Relaxed structures: BaTiO3

Biaxial strain was applied to BaTiO3 in the (001) plane. Positive strain is tensile. The atoms and the rest of the lattice relaxed, so that the only stress is the imposed one.

BaTiO3 (Pm-3m), -1.2% biaxial strain in the (001) plane, relaxed in PBE (VASP):
{"group": "P4/mmm", "cell": {"a": 3.985, "c": 4.07}, "sites": [["Ba", "1d", 0.5, 0.5, 0.5], ["O", "1b", 0, 0, 0.5], ["O", "2f", 0, 0.5, 0], ["Ti", "1a", 0, 0, 0]]}

BaTiO3 (Pm-3m), +1.2% biaxial strain in the (001) plane, relaxed in PBE (VASP):
{"group": "P4/mmm", "cell": {"a": 4.082, "c": 3.999}, "sites": [["Ba", "1d", 0.5, 0.5, 0.5], ["O", "1b", 0, 0, 0.5], ["O", "2f", 0, 0.5, 0], ["Ti", "1a", 0, 0, 0]]}

BaTiO3 (Pm-3m), +2.4% biaxial strain in the (001) plane, relaxed in PBE (VASP):
{"group": "P4/mmm", "cell": {"a": 4.13, "c": 3.967}, "sites": [["Ba", "1d", 0.5, 0.5, 0.5], ["O", "1b", 0, 0, 0.5], ["O", "2f", 0, 0.5, 0], ["Ti", "1a", 0, 0, 0]]}

BaTiO3 (Pm-3m), +2.4% biaxial strain in the (001) plane, other dimensions held, relaxed in PBE (VASP):
{"group": "P4/mmm", "cell": {"a": 4.13, "c": 4.033}, "sites": [["Ba", "1d", 0.5, 0.5, 0.5], ["O", "1b", 0, 0, 0.5], ["O", "2f", 0, 0.5, 0], ["Ti", "1a", 0, 0, 0]]}
